Crystal record: TiCu3Al2 (P63/mmc)

The starting structure is a calculated one from the Alexandria database (agm005895255).

How was it computed?
We optimised the atoms and lattice with plane-wave r2SCAN in our DFT code, keeping the symmetry. We then ran the hybrid HSE12+SOC (our DFT code) on the result. For comparison we relaxed it with the hybrid HSE06 (our DFT code) and PBEsol (our DFT code).

Computing times, on virtual CPUs of a shared AMD EPYC server
Method | k-points | One run
r2SCAN (our DFT code) | 9×9×3 | 42 s on 1 CPU
r2SCAN (VASP) | 9×9×3 | not given
PBEsol (our DFT code) | 9×9×3 | 17 s on 1 CPU
LAK (VASP) | 9×9×3 | not given
HSE12+SOC (our DFT code) | 9×9×3 | 3.4 min on 16 CPUs
HSE06 (our DFT code) | 9×9×3 | 84 s on 8 CPUs
PBEsol+DMFT (w2dynamics) | 10×10×4 | not given
One run is the wall time to compute the 12-atom cell from scratch, at fixed geometry with those k-points, plus any analysis of its bands, orbitals and charges, which differs between methods. DMFT's k-points and times are for primitive cells, which can have fewer atoms, and one run covers its bands and all the iterations of its loop.

HSE06 tends to make a metal's bands too wide and its moments too large, so a GGA is often nearer to measurement. HSE12+SOC tends to make a metal's bands too wide and its moments too large, so a GGA is often nearer to measurement. HSE12 is a refit of the screened hybrid HSE06, with more exact exchange. The density of states is a broadened average over interpolated bands, and can be 20% or more from the value at the Fermi level itself.

Where are the atoms?
The crystal is hexagonal (P63/mmc). Its primitive cell in POSCAR format:
TiCu3Al2
1.0
4.1034 0 0
-2.0517 3.5536 0
0 0 11.0976
Al Ti Cu
4 2 6
Direct
0.3333 0.6667 0.5934
0.6667 0.3333 0.4066
0.6667 0.3333 0.0934
0.3333 0.6667 0.9066
0 0 0.25
0 0 0.75
0 0 0
0 0 0.5
0.3333 0.6667 0.1387
0.6667 0.3333 0.8613
0.6667 0.3333 0.6387
0.3333 0.6667 0.3613

What is known of its stability?
At 0 K, PBEsol finds no imaginary vibration at the zone centre.

What does the calculation predict?
Formation energy (eV/atom): r2SCAN gives −0.281, HSE06 gives −0.242, PBEsol gives −0.276
Volume per atom (Å³): r2SCAN gives 13.49, HSE06 gives 13.71, PBEsol gives 13.35
Bulk modulus (GPa): PBEsol gives 139
Density of states within 0.4 eV of E_F (states/eV per atom): r2SCAN gives 0.44, HSE06 gives 0.37, PBEsol gives 0.46, HSE12+SOC gives 0.33
Shear modulus (GPa): PBEsol gives 65
Debye temperature from elasticity (K): PBEsol gives 458

It has no band gap in r2SCAN. It has none in HSE12+SOC or HSE06 either. The machine-learned potential SevenNet-0 disagrees on the shear modulus, giving 14 GPa. The force field EAM disagrees on the volume per atom, giving 14.73 Å³. Dynamical mean-field theory (PBEsol+DMFT in w2dynamics; U = 3.7 eV and J = 0.57 eV on Ti d) describes the paramagnet at 600 K. Such results depend on U and J. The paramagnet is a Fermi liquid. It has a mass enhancement of 1.2 and no large unscreened d moment.